Computed properties of Mg2Cd2S2TeSe (P4/mmm)

This crystal was built from MgCdSSe (P4/mmm; itself made from MgCdS2 by substitution) by replacing 50% of the Se by Te in an ordered pattern.

Method
We optimised the atoms and lattice with plane-wave r2SCAN in our DFT code, keeping the symmetry. For comparison we relaxed it with PBEsol (our DFT code) and the machine-learned potential PET-MAD-S 1.6.

Computing times, on virtual CPUs of a shared Intel Xeon server
Method | k-points | One run
r2SCAN (our DFT code) | 6×6×6 | 1.8 min on 1 CPU
r2SCAN (VASP) | 6×6×6 | not given
PBEsol (our DFT code) | 6×6×6 | 1.7 min on 1 CPU
MS-B86bl (VASP) | 6×6×6 | not given
r2SCAN+D3(BJ) (our DFT code) | 6×6×6 | 83 s on 1 CPU
HSE12s+SOC (our DFT code) | 4×4×4 | 7.3 min on 6 CPUs
HSE06 (our DFT code) | 6×6×6 | 2.2 min on 6 CPUs
PET-MAD-S 1.6 | n/a | under 1 s on 1 CPU
One run is the wall time to compute the 8-atom cell from scratch, at fixed geometry with those k-points, plus any analysis of its bands, orbitals and charges, which differs between methods.

The formation energy's elemental references include the S8 molecule.

Structure
The crystal is tetragonal, P4/mmm (No. 123), with a = 5.617 Å, c = 5.612 Å. Its sites are Mg 1b (0, 0, 1/2), 1d (1/2, 1/2, 1/2); S 2e (0, 1/2, 1/2); Te 1a (0, 0, 0); Se 1c (1/2, 1/2, 0); Cd 2f (0, 1/2, 0). Cd has 2 S at 2.81, 2 Se at 2.81 and 2 Te at 2.81 Å.

Stability
At 0 K, PET-MAD-S 1.6 finds it unstable, with imaginary vibration at the zone centre (down to 74i cm⁻¹).

Properties
Formation energy (eV/atom): r2SCAN gives −0.941, PBEsol gives −0.774, PET-MAD-S 1.6 gives −0.952
Volume per atom (Å³): r2SCAN gives 22.13, PBEsol gives 21.58, PET-MAD-S 1.6 gives 22.13
Bulk modulus (GPa): PET-MAD-S 1.6 gives 67

It has no band gap in r2SCAN. It has none in HSE06 either.